Monoclinic Mn3Sn2O9 from first principles

The starting structure is that of V3Pb2O9 (Cc), with V replaced by Mn, and Pb replaced by Sn.

VASP relaxed the atoms and the lattice in PBE+U, with PBE PAW potentials (O, Mn_pv, Sn_d), a 520 eV cutoff, Gaussian smearing of 0.05 eV, U = 3.9 eV on Mn d and 4×4×4 k-points along the computed cell's own vectors. r2SCAN was run once at that geometry, with no U, from the same starting spins. The spins are collinear and spin–orbit coupling is left out, so no moment has an orbital part. An atom's moment is the part within a sphere round it, so the atoms' moments needn't add up to the cell's. In a test, such moments on V to Ni lay typically 0.2 to 0.4 μB from measured ordered moments. In a test, a search of spin orders like the one below ended with antiparallel spins for three in four known antiferromagnets, and with parallel ones for seven in eight ferromagnets.

Computing times, on virtual CPUs of a shared server
Method | k-points | Work | Runs | Total CPU time
PBE+U (VASP) | 4×4×4 | 1 cell of 28 atoms, relaxed | 14 | 21 h
r2SCAN (VASP) | 4×4×4 | 1 cell of 28 atoms, fixed geometry | 1 | 3.8 h
A total includes any relaxation, mostly from another method's geometry, and further runs for band edges, spin states, other properties or references, whose cells and meshes can differ.

The atoms moved far, or the cell changed much in shape, as it relaxed. So its bonds may not be those of the starting structure. The PBE+U formation energy is against the pure elements, each relaxed by the same method but with no U on Mn. It includes the fitted corrections of Wang et al. (2021) that the Materials Project uses: −0.687 eV for each O and −1.668 eV for each Mn. In a test on known compounds, such values lay typically 0.05 eV per atom from measured enthalpies, and over 0.18 in one case of ten. It doesn't show whether the crystal is stable against other compounds.

The crystal is monoclinic, Cc (No. 9), with a = 7.036 Å, b = 18.725 Å, c = 6.813 Å, β = 121.0°. These and the sites are of the conventional cell, and the computed one has 28 atoms.

Element | Site | Position | Spin moment in PBE+U (μB) | Spin moment in r2SCAN (μB)
O | 4a | 0.0691, 0.4687, 0.4575 | −0.08 | −0.02
O | 4a | 0.4618, 0.5203, 0.0411 | −0.03 | 0.04
O | 4a | 0.2685, 0.0462, 0.4988 | −0.11 | −0.04
O | 4a | 0.0553, 0.1725, 0.1214 | −0.19 | −0.13
O | 4a | 0.3333, 0.6272, 0.3106 | −0.05 | −0.02
O | 4a | 0.1919, 0.3726, 0.1982 | −0.06 | −0.01
O | 4a | 0.3998, 0.0855, 0.2287 | −0.07 | 0.00
O | 4a | 0.3296, 0.2094, 0.8816 | −0.30 | −0.22
O | 4a | 0.1260, 0.0928, 0.7559 | −0.12 | −0.06
Mn | 4a | 0.2634, 0.0027, 0.7465 | 3.24 | 3.04
Mn | 4a | 0.2373, 0.1527, 0.0089 | 3.00 | 2.71
Mn | 4a | 0.2791, 0.6098, 0.0023 | 3.82 | 3.64
Sn | 4a | 0.1799, 0.1546, 0.4961 | −0.24 | −0.22
Sn | 4a | 0.2457, 0.5635, 0.4968 | 0.05 | 0.06

Net spin moment of the 28-atom cell: PBE+U gives 18.00 μB, r2SCAN gives 18.00 μB
Formation energy: PBE+U gives −1.675 eV/atom
Volume: PBE+U gives 13.74 Å³ per atom

In PBE+U the state given has parallel spins, and a gap at the computed k-points. Its spins started with sizes of 5 μB on Mn. The crystal was first relaxed from a start with parallel spins, and two other patterns of signs were then tried at that geometry. The first state is the one given. The nearest other had antiparallel spins that cancel, and lay 32 meV per atom of Mn above it. An order that wasn't tried may lie lower. The relaxation kept the symmetry of the atoms and their starting spins. Any distortions of under 0.02 Å were then averaged out.